Relaxed structures: ZnMnAsO

One point defect at a time was put into ZnMnAsO: As-on-Mn antisite; As vacancy; O interstitial. The perfect cell has 32 atoms. Its lattice was held, and the atoms relaxed.

ZnMnAsO (P4/nmm), spin-polarized, relaxed in r2SCAN:
{"group": "P4/nmm", "origin": 2, "cell": {"a": 3.911, "c": 9.352}, "sites": [["As", "2c", 0.25, 0.25, 0.8331], ["Mn", "2c", 0.25, 0.25, 0.5538], ["O", "2b", 0.25, 0.75, 0.5], ["Zn", "2a", 0.25, 0.75, 0]]}

ZnMnAsO (P4/nmm), spin-polarized, relaxed in PBEsol:
{"group": "P4/nmm", "origin": 2, "cell": {"a": 3.879, "c": 9.127}, "sites": [["As", "2c", 0.25, 0.25, 0.8278], ["Mn", "2c", 0.25, 0.25, 0.5514], ["O", "2b", 0.25, 0.75, 0.5], ["Zn", "2a", 0.25, 0.75, 0]]}

A neutral As-on-Mn antisite in ZnMnAsO (P4/nmm), 32-atom cell, spin-polarized, relaxed in r2SCAN:
{"group": "I4mm", "cell": {"a": 7.823, "c": 18.705}, "sites": [["As", "2a", 0, 0, 0.2833], ["As", "2a", 0, 0, 0.4195], ["As", "2a", 0, 0, 0.9193], ["As", "4b", 0, 0.5, 0.4144], ["As", "8c", 0.2482, 0.2482, 0.582], ["Mn", "2a", 0, 0, 0.7849], ["Mn", "4b", 0, 0.5, 0.2736], ["Mn", "8c", 0.2462, 0.2462, 0.7198], ["O", "8d", 0, 0.2561, 0.7507], ["O", "8d", 0, 0.2579, 0.2531], ["Zn", "8d", 0, 0.2514, 0], ["Zn", "8d", 0, 0.2575, 0.4986]]}

A neutral As-on-Mn antisite in ZnMnAsO (P4/nmm), 32-atom cell, spin-polarized, relaxed in PBEsol:
{"group": "I4mm", "cell": {"a": 7.757, "c": 18.254}, "sites": [["As", "2a", 0, 0, 0.2846], ["As", "2a", 0, 0, 0.4212], ["As", "2a", 0, 0, 0.9127], ["As", "4b", 0, 0.5, 0.4123], ["As", "8c", 0.2487, 0.2487, 0.0847], ["Mn", "2a", 0, 0, 0.7761], ["Mn", "4b", 0, 0.5, 0.2746], ["Mn", "8c", 0.2464, 0.2464, 0.7214], ["O", "8d", 0, 0.2519, 0.7508], ["O", "8d", 0, 0.2585, 0.2519], ["Zn", "8d", 0, 0.2488, 0.9979], ["Zn", "8d", 0, 0.2592, 0.5011]]}

A neutral As vacancy in ZnMnAsO (P4/nmm), 32-atom cell, spin-polarized, relaxed in r2SCAN:
{"group": "I4mm", "cell": {"a": 7.823, "c": 18.705}, "sites": [["As", "2a", 0, 0, 0.9082], ["As", "4b", 0, 0.5, 0.4191], ["As", "8c", 0.242, 0.242, 0.0836], ["Mn", "2a", 0, 0, 0.2521], ["Mn", "2a", 0, 0, 0.7668], ["Mn", "4b", 0, 0.5, 0.2847], ["Mn", "8c", 0.2481, 0.2481, 0.7213], ["O", "8d", 0, 0.2427, 0.2481], ["O", "8d", 0, 0.2435, 0.7486], ["Zn", "8d", 0, 0.2388, 0.9943], ["Zn", "8d", 0, 0.2857, 0.5169]]}

A neutral As vacancy in ZnMnAsO (P4/nmm), 32-atom cell, spin-polarized, relaxed in PBEsol:
{"group": "I4mm", "cell": {"a": 7.757, "c": 18.254}, "sites": [["As", "2a", 0, 0, 0.9106], ["As", "4b", 0, 0.5, 0.4182], ["As", "8c", 0.2458, 0.2458, 0.0873], ["Mn", "2a", 0, 0, 0.2426], ["Mn", "2a", 0, 0, 0.7692], ["Mn", "4b", 0, 0.5, 0.2834], ["Mn", "8c", 0.2481, 0.2481, 0.7241], ["O", "8d", 0, 0.2449, 0.7497], ["O", "8d", 0, 0.2451, 0.2468], ["Zn", "8d", 0, 0.2441, 0.9991], ["Zn", "8d", 0, 0.2551, 0.5081]]}

A neutral O interstitial in ZnMnAsO (P4/nmm), 32-atom cell, spin-polarized, relaxed in r2SCAN:
{"group": "I4mm", "cell": {"a": 7.823, "c": 18.705}, "sites": [["As", "2a", 0, 0, 0.4157], ["As", "2a", 0, 0, 0.9087], ["As", "4b", 0, 0.5, 0.4194], ["As", "8c", 0.247, 0.247, 0.0832], ["Mn", "2a", 0, 0, 0.2685], ["Mn", "2a", 0, 0, 0.7444], ["Mn", "4b", 0, 0.5, 0.2847], ["Mn", "8c", 0.2493, 0.2493, 0.7231], ["O", "2a", 0, 0, 0.6549], ["O", "8d", 0, 0.2424, 0.2496], ["O", "8d", 0, 0.2478, 0.7506], ["Zn", "8d", 0, 0.2431, 0.9974], ["Zn", "8d", 0, 0.2484, 0.5013]]}

A neutral O interstitial in ZnMnAsO (P4/nmm), 32-atom cell, spin-polarized, relaxed in PBEsol:
{"group": "I4mm", "cell": {"a": 7.757, "c": 18.254}, "sites": [["As", "2a", 0, 0, 0.4113], ["As", "2a", 0, 0, 0.9066], ["As", "4b", 0, 0.5, 0.414], ["As", "8c", 0.2489, 0.2489, 0.0842], ["Mn", "2a", 0, 0, 0.2685], ["Mn", "2a", 0, 0, 0.7562], ["Mn", "4b", 0, 0.5, 0.2772], ["Mn", "8c", 0.2468, 0.2468, 0.7235], ["O", "2a", 0, 0, 0.664], ["O", "8d", 0, 0.2471, 0.248], ["O", "8d", 0, 0.2551, 0.7573], ["Zn", "8d", 0, 0.2449, 0.9964], ["Zn", "8d", 0, 0.2488, 0.4987]]}
